Relaxed structures: Pb2FeNbO6

In Pb2FeNbO6, one Pb atom in 6 was replaced by Sn, Tl or Bi. All runs used one cell of 30 atoms, in which the atoms and the lattice relaxed.

Pb2FeNbO6 (I4/mmm), spin-polarized, not the ground state, relaxed in PBEsol:
{"group": "I4/mmm", "cell": {"a": 5.633, "c": 7.952}, "sites": [["Fe", "2a", 0, 0, 0], ["Nb", "2b", 0, 0, 0.5], ["O", "4e", 0, 0, 0.2509], ["O", "8h", 0.2487, 0.2487, 0.5], ["Pb", "4d", 0, 0.5, 0.25]]}

Pb2FeNbO6 (started in I4/mmm), spin-polarized, not the ground state, relaxed in r2SCAN:
{"group": "Fm-3m", "cell": {"a": 7.999}, "sites": [["Fe", "4a", 0, 0, 0], ["Nb", "4b", 0, 0, 0.5], ["O", "24e", 0, 0, 0.2518], ["Pb", "8c", 0.25, 0.25, 0.25]]}

Sn substituting for Pb in Pb2FeNbO6 (I4/mmm), 1 in 6, spin-polarized, not the ground state, relaxed in PBEsol:
{"group": "I-4m2", "cell": {"a": 5.627, "c": 23.84}, "sites": [["Fe", "2c", 0, 0.5, 0.25], ["Fe", "4f", 0, 0.5, 0.5831], ["Nb", "2d", 0, 0.5, 0.75], ["Nb", "4f", 0, 0.5, 0.083], ["O", "4f", 0, 0.5, 0.0001], ["O", "4f", 0, 0.5, 0.1662], ["O", "4f", 0, 0.5, 0.6668], ["O", "8h", 0.2487, 0.2513, 0.75], ["O", "16j", 0.248, 0.2504, 0.4171], ["Pb", "2a", 0, 0, 0], ["Pb", "4e", 0, 0, 0.1674], ["Pb", "4e", 0, 0, 0.3343], ["Sn", "2b", 0, 0, 0.5]]}

Sn substituting for Pb in Pb2FeNbO6 (I4/mmm), 1 in 6, spin-polarized, not the ground state, relaxed in r2SCAN:
{"group": "I-4m2", "cell": {"a": 5.652, "c": 23.979}, "sites": [["Fe", "2c", 0, 0.5, 0.25], ["Fe", "4f", 0, 0.5, 0.5831], ["Nb", "2d", 0, 0.5, 0.75], ["Nb", "4f", 0, 0.5, 0.083], ["O", "4f", 0, 0.5, 0.0005], ["O", "4f", 0, 0.5, 0.1659], ["O", "4f", 0, 0.5, 0.6672], ["O", "8h", 0.2483, 0.2517, 0.75], ["O", "16j", 0.2475, 0.2509, 0.4171], ["Pb", "2a", 0, 0, 0], ["Pb", "4e", 0, 0, 0.1675], ["Pb", "4e", 0, 0, 0.3344], ["Sn", "2b", 0, 0, 0.5]]}

Tl substituting for Pb in Pb2FeNbO6 (I4/mmm), 1 in 6, spin-polarized, not the ground state, relaxed in PBEsol:
{"group": "I-4m2", "cell": {"a": 5.611, "c": 23.767}, "sites": [["Fe", "2c", 0, 0.5, 0.25], ["Fe", "4f", 0, 0.5, 0.5847], ["Nb", "2d", 0, 0.5, 0.75], ["Nb", "4f", 0, 0.5, 0.0823], ["O", "4f", 0, 0.5, 0.0016], ["O", "4f", 0, 0.5, 0.1727], ["O", "4f", 0, 0.5, 0.6679], ["O", "8h", 0.2475, 0.2525, 0.25], ["O", "16j", 0.2436, 0.2472, 0.0879], ["Pb", "2a", 0, 0, 0], ["Pb", "4e", 0, 0, 0.165], ["Pb", "4e", 0, 0, 0.3335], ["Tl", "2b", 0, 0, 0.5]]}

Tl substituting for Pb in Pb2FeNbO6 (I4/mmm), 1 in 6, spin-polarized, not the ground state, relaxed in r2SCAN:
{"group": "I-4m2", "cell": {"a": 5.668, "c": 23.811}, "sites": [["Fe", "2c", 0, 0.5, 0.25], ["Fe", "4f", 0, 0.5, 0.5855], ["Nb", "2d", 0, 0.5, 0.75], ["Nb", "4f", 0, 0.5, 0.0812], ["O", "4f", 0, 0.5, 0.0012], ["O", "4f", 0, 0.5, 0.1735], ["O", "4f", 0, 0.5, 0.6674], ["O", "8h", 0.2485, 0.2515, 0.75], ["O", "16j", 0.2414, 0.2488, 0.0878], ["Pb", "2a", 0, 0, 0], ["Pb", "4e", 0, 0, 0.1649], ["Pb", "4e", 0, 0, 0.3329], ["Tl", "2b", 0, 0, 0.5]]}

Bi substituting for Pb in Pb2FeNbO6 (I4/mmm), 1 in 6, spin-polarized, not the ground state, relaxed in PBEsol:
{"group": "I-4m2", "cell": {"a": 5.64, "c": 23.852}, "sites": [["Bi", "2b", 0, 0, 0.5], ["Fe", "2c", 0, 0.5, 0.25], ["Fe", "4f", 0, 0.5, 0.5833], ["Nb", "2d", 0, 0.5, 0.75], ["Nb", "4f", 0, 0.5, 0.0827], ["O", "4f", 0, 0.5, 0.1649], ["O", "4f", 0, 0.5, 0.5001], ["O", "4f", 0, 0.5, 0.6667], ["O", "8h", 0.2483, 0.2517, 0.75], ["O", "16j", 0.2409, 0.2443, 0.4207], ["Pb", "2a", 0, 0, 0], ["Pb", "4e", 0, 0, 0.1739], ["Pb", "4e", 0, 0, 0.3375]]}

Bi substituting for Pb in Pb2FeNbO6 (I4/mmm), 1 in 6, spin-polarized, not the ground state, relaxed in r2SCAN:
{"group": "I-4m2", "cell": {"a": 5.664, "c": 23.958}, "sites": [["Bi", "2b", 0, 0, 0.5], ["Fe", "2c", 0, 0.5, 0.25], ["Fe", "4f", 0, 0.5, 0.5831], ["Nb", "2d", 0, 0.5, 0.75], ["Nb", "4f", 0, 0.5, 0.0827], ["O", "4f", 0, 0.5, 0.1645], ["O", "4f", 0, 0.5, 0.5], ["O", "4f", 0, 0.5, 0.6668], ["O", "8h", 0.2479, 0.2521, 0.75], ["O", "16j", 0.2403, 0.2443, 0.4208], ["Pb", "2a", 0, 0, 0], ["Pb", "4e", 0, 0, 0.1743], ["Pb", "4e", 0, 0, 0.3378]]}
